Relaxed structures: WNiP

In WNiP, one P atom in 9 (3-fold site) was replaced by C, S or As. All runs used one cell of 27 atoms, in which the atoms and the lattice relaxed.

WNiP (P31m), relaxed in r2SCAN (VASP):
{"group": "P31m", "cell": {"a": 5.796, "c": 3.767}, "sites": [["Ni", "3c", 0, 0.7474, 0.5], ["P", "1a", 0, 0, 0.9999], ["P", "2b", "1/3", "2/3", 0.5001], ["W", "3c", 0, 0.4142, 0]]}

WNiP (P31m), relaxed in PBEsol (VASP):
{"group": "P31m", "cell": {"a": 5.789, "c": 3.744}, "sites": [["Ni", "3c", 0, 0.7484, 0.4999], ["P", "1a", 0, 0, 0.9999], ["P", "2b", "1/3", "2/3", 0.5002], ["W", "3c", 0, 0.4151, 0]]}

C substituting for P (3-fold site) in WNiP (P31m), 1 in 9, relaxed in r2SCAN (VASP):
{"group": "R3", "cell": {"a": 9.929, "c": 11.352}, "sites": [["C", "3a", 0, 0, 0.1687], ["Ni", "9b", 0.0766, 0.8451, 0.167], ["Ni", "9b", 0.0823, 0.8324, 0.4998], ["Ni", "9b", 0.0831, 0.5812, 0.4998], ["P", "3a", 0, 0, 0.5019], ["P", "3a", 0, 0, 0.8309], ["P", "9b", 0.0002, 0.3355, 0.8332], ["P", "9b", 0.0005, 0.6656, 0.6668], ["W", "9b", 0.1906, 0.0553, 0.0017], ["W", "9b", 0.1917, 0.0558, 0.332], ["W", "9b", 0.1929, 0.4696, 0.3326]]}

C substituting for P (3-fold site) in WNiP (P31m), 1 in 9, relaxed in PBEsol (VASP):
{"group": "R3", "cell": {"a": 9.92, "c": 11.266}, "sites": [["C", "3a", 0, 0, 0.1671], ["Ni", "9b", 0.076, 0.8443, 0.167], ["Ni", "9b", 0.0816, 0.8316, 0.4999], ["Ni", "9b", 0.0829, 0.5814, 0.4999], ["P", "3a", 0, 0, 0.5015], ["P", "3a", 0, 0, 0.8313], ["P", "9b", 0.0005, 0.6655, 0.6668], ["P", "9b", 0.0022, 0.3337, 0.1665], ["W", "9b", 0.1901, 0.0547, 0.0021], ["W", "9b", 0.1913, 0.0551, 0.3318], ["W", "9b", 0.193, 0.4699, 0.3327]]}

S substituting for P (3-fold site) in WNiP (P31m), 1 in 9, relaxed in r2SCAN (VASP):
{"group": "R3", "cell": {"a": 10.053, "c": 11.272}, "sites": [["Ni", "9b", 0.081, 0.581, 0.1663], ["Ni", "9b", 0.0837, 0.835, 0.167], ["Ni", "9b", 0.084, 0.581, 0.4996], ["P", "3a", 0, 0, 0.168], ["P", "3a", 0, 0, 0.8317], ["P", "9b", 0.0004, 0.3328, 0.1668], ["P", "9b", 0.0008, 0.6671, 0.6667], ["S", "3a", 0, 0, 0.5017], ["W", "9b", 0.1942, 0.0569, 0.0002], ["W", "9b", 0.195, 0.0576, 0.6652], ["W", "9b", 0.195, 0.4702, 0.0011]]}

S substituting for P (3-fold site) in WNiP (P31m), 1 in 9, relaxed in PBEsol (VASP):
{"group": "R3", "cell": {"a": 10.036, "c": 11.209}, "sites": [["Ni", "9b", 0.0818, 0.5818, 0.833], ["Ni", "9b", 0.0836, 0.8344, 0.8337], ["Ni", "9b", 0.0837, 0.5816, 0.1664], ["P", "3a", 0, 0, 0.4988], ["P", "3a", 0, 0, 0.8343], ["P", "9b", 0.0001, 0.3327, 0.8334], ["P", "9b", 0.0007, 0.6671, 0.3334], ["S", "3a", 0, 0, 0.1678], ["W", "9b", 0.1942, 0.0564, 0.6668], ["W", "9b", 0.1945, 0.057, 0.3318], ["W", "9b", 0.1952, 0.4712, 0.6679]]}

As substituting for P (3-fold site) in WNiP (P31m), 1 in 9, relaxed in r2SCAN (VASP):
{"group": "R3", "cell": {"a": 10.071, "c": 11.359}, "sites": [["As", "3a", 0, 0, 0.4994], ["Ni", "9b", 0.0763, 0.5788, 0.1673], ["Ni", "9b", 0.0836, 0.8347, 0.1661], ["Ni", "9b", 0.0845, 0.581, 0.5001], ["P", "3a", 0, 0, 0.1678], ["P", "3a", 0, 0, 0.8326], ["P", "9b", 0.0006, 0.6667, 0.6668], ["P", "9b", 0.0011, 0.3336, 0.1665], ["W", "9b", 0.1921, 0.4675, 0.9975], ["W", "9b", 0.193, 0.4682, 0.3354], ["W", "9b", 0.1941, 0.057, 0.0004]]}

As substituting for P (3-fold site) in WNiP (P31m), 1 in 9, relaxed in PBEsol (VASP):
{"group": "R3", "cell": {"a": 10.059, "c": 11.29}, "sites": [["As", "3a", 0, 0, 0.4994], ["Ni", "9b", 0.0762, 0.5791, 0.1672], ["Ni", "9b", 0.0834, 0.834, 0.1662], ["Ni", "9b", 0.084, 0.5812, 0.5001], ["P", "3a", 0, 0, 0.1676], ["P", "3a", 0, 0, 0.8327], ["P", "9b", 0.0006, 0.6668, 0.6668], ["P", "9b", 0.0013, 0.3336, 0.1666], ["W", "9b", 0.1921, 0.4681, 0.9976], ["W", "9b", 0.1929, 0.4688, 0.3354], ["W", "9b", 0.1939, 0.0564, 0.0003]]}
